Computed properties of PdAuAgIn (I-4m2)

The starting structure is a calculated one from the Alexandria database (agm005184840).

Method
The geometry is from r2SCAN (our DFT code, 500 eV cutoff) under symmetry constraints. Values from the hybrid HSE06 (our DFT code), PBEsol (our DFT code) and the machine-learned potential PET-OMat-S follow a separate relaxation.

Computing times, on virtual CPUs of a shared AMD EPYC server
Method | k-points | One run
r2SCAN (our DFT code) | 12×12×12 | 1.9 min on 1 CPU
r2SCAN (GPAW) | 12×12×12 | not given
PBEsol (our DFT code) | 12×12×12 | 70 s on 1 CPU
MS2 (VASP) | 12×12×12 | not given
HSE06 (our DFT code) | 10×10×10 | 2.2 min on 8 CPUs
PET-OMat-S | n/a | under 1 s on 1 CPU
One run is the wall time to compute the 4-atom cell from scratch, at fixed geometry with those k-points, plus any analysis of its bands, orbitals and charges, which differs between methods.

The Fermi velocity is from interpolated bands, which at times puts it 10 to 20% too low. HSE06 tends to make a metal's bands too wide and its moments too large, so a GGA is often nearer to measurement. The density of states is a broadened average over interpolated bands, and can be 20% or more from the value at the Fermi level itself.

Structure
The crystal is tetragonal (I-4m2). Its primitive cell in extended XYZ format, in Å:
4
Lattice="-2.1124 2.1124 3.8975 2.1124 -2.1124 3.8975 2.1124 2.1124 -3.8975" pbc="T T T"
Pd 0 0 0
Ag 2.112 0 1.949
In 0 2.112 1.949
Au 0 0 3.897

Stability
At 0 K, r2SCAN finds no imaginary vibration at the zone centre.

Properties
Property | r2SCAN | HSE06 | PBEsol | PET-OMat-S
Formation energy (eV/atom) | −0.294 | −0.355 | −0.277 | −0.270
Volume per atom (Å³) | 17.39 | 17.51 | 16.92 | 17.90
Bulk modulus (GPa) | n/a | n/a | 142 | 110
Density of states at E_F (states/eV per atom) | 0.35 | 0.30 | 0.38 | n/a
Shear modulus (GPa) | n/a | n/a | 31 | 23
Debye temperature from elasticity (K) | n/a | n/a | 204 | 177
Highest phonon at Γ (cm⁻¹) | 160 | n/a | 169 | 151
Mean Fermi velocity (10⁵ m/s) | 10.3 | 12.2 | 9.0 | n/a

It has no band gap in r2SCAN. It has none in HSE06 either.